Relaxed structures: Sc4Pd2Al

One point defect at a time was put into Sc4Pd2Al: Pd vacancy; Al interstitial. The perfect cell has 28 atoms. Its lattice was held, and the atoms relaxed.

Sc4Pd2Al (R-3m), relaxed in PBEsol (VASP):
{"group": "R-3m", "cell": {"a": 4.636, "c": 22.033}, "sites": [["Al", "3a", 0, 0, 0], ["Pd", "6c", 0, 0, 0.2579], ["Sc", "6c", 0, 0, 0.1314], ["Sc", "6c", 0, 0, 0.3858]]}

A neutral Pd vacancy in Sc4Pd2Al (R-3m), 28-atom cell, relaxed in r2SCAN (VASP):
{"group": "R3m", "cell": {"a": 9.345, "c": 22.282}, "sites": [["Al", "3a", 0, 0, 0.9966], ["Al", "9b", 0.1767, 0.3534, 0.3348], ["Pd", "3a", 0, 0, 0.7368], ["Pd", "9b", 0.1683, 0.3367, 0.5924], ["Pd", "9b", 0.1726, 0.3453, 0.0765], ["Sc", "3a", 0, 0, 0.1273], ["Sc", "3a", 0, 0, 0.3651], ["Sc", "3a", 0, 0, 0.6021], ["Sc", "3a", 0, 0, 0.8636], ["Sc", "9b", 0.026, 0.513, 0.8717], ["Sc", "9b", 0.0336, 0.5168, 0.1329], ["Sc", "9b", 0.1676, 0.3352, 0.7249], ["Sc", "9b", 0.1679, 0.3358, 0.9503]]}

A neutral Pd vacancy in Sc4Pd2Al (R-3m), 28-atom cell, relaxed in PBEsol (VASP):
{"group": "R3m", "cell": {"a": 9.271, "c": 22.033}, "sites": [["Al", "3a", 0, 0, 0.4962], ["Al", "9b", 0.1778, 0.3556, 0.8348], ["Pd", "3a", 0, 0, 0.2357], ["Pd", "9b", 0.1687, 0.3374, 0.0928], ["Pd", "9b", 0.1729, 0.3459, 0.5767], ["Sc", "3a", 0, 0, 0.1002], ["Sc", "3a", 0, 0, 0.3625], ["Sc", "3a", 0, 0, 0.6271], ["Sc", "3a", 0, 0, 0.8646], ["Sc", "9b", 0.028, 0.514, 0.3714], ["Sc", "9b", 0.0347, 0.5173, 0.6336], ["Sc", "9b", 0.1675, 0.335, 0.2258], ["Sc", "9b", 0.1683, 0.3367, 0.4502]]}

A neutral Al interstitial in Sc4Pd2Al (R-3m), 28-atom cell, relaxed in r2SCAN (VASP):
29
Lattice="0 -5.3952 -7.4273 -4.6724 2.6976 -7.4273 4.6724 2.6976 -7.4273" pbc="T T T"
Al 0.002 -0.001 -22.212
Sc -0.139 0.08 -19.313
Pd -0.081 0.047 -16.51
Sc -2.417 -1.265 -15.977
Sc -0.113 2.725 -15.977
Sc 2.276 -1.314 -15.882
Al -0.118 -2.642 -14.791
Al 2.229 1.423 -14.791
Sc -0.073 0.042 -13.731
Pd -2.411 -1.31 -13.16
Pd -0.071 2.743 -13.16
Pd 2.234 -1.29 -13.079
Sc -0.032 -2.646 -11.891
Sc -2.458 1.419 -11.912
Sc 2.276 1.351 -11.891
Pd -0.198 0.114 -10.959
Sc -2.435 -1.371 -10.293
Sc -0.03 2.795 -10.293
Sc 2.23 -1.288 -10.248
Al -2.374 1.371 -9.099
Pd -0.075 -2.627 -9.049
Pd 2.237 1.378 -9.049
Sc -0.031 0.018 -8.306
Al 2.292 -1.323 -7.347
Sc -0.086 -2.667 -6.24
Sc 2.267 1.408 -6.24
Sc -2.403 1.388 -6.074
Pd -0.071 0.041 -5.598
Sc -0.092 0.053 -2.838

A neutral Al interstitial in Sc4Pd2Al (R-3m), 28-atom cell, relaxed in PBEsol (VASP):
29
Lattice="0 -5.3527 -7.3444 -4.6356 2.6764 -7.3444 4.6356 2.6764 -7.3444" pbc="T T T"
Al 0.007 -0.004 -21.96
Sc -0.147 0.085 -19.087
Pd -0.074 0.043 -16.323
Sc -2.4 -1.254 -15.815
Sc -0.114 2.705 -15.815
Sc 2.261 -1.305 -15.719
Al -0.123 -2.621 -14.628
Al 2.208 1.417 -14.628
Sc -0.073 0.042 -13.582
Pd -2.386 -1.293 -13.024
Pd -0.073 2.713 -13.024
Pd 2.211 -1.276 -12.943
Sc -2.436 1.406 -11.775
Sc -0.028 -2.627 -11.746
Sc 2.261 1.338 -11.746
Pd -0.18 0.104 -10.843
Sc -2.417 -1.359 -10.191
Sc -0.032 2.773 -10.191
Sc 2.21 -1.276 -10.139
Al -2.356 1.36 -8.984
Pd -0.076 -2.595 -8.941
Pd 2.209 1.363 -8.941
Sc -0.034 0.02 -8.207
Al 2.274 -1.313 -7.266
Sc -0.083 -2.647 -6.163
Sc 2.25 1.395 -6.163
Sc -2.385 1.377 -5.975
Pd -0.068 0.039 -5.533
Sc -0.089 0.051 -2.813
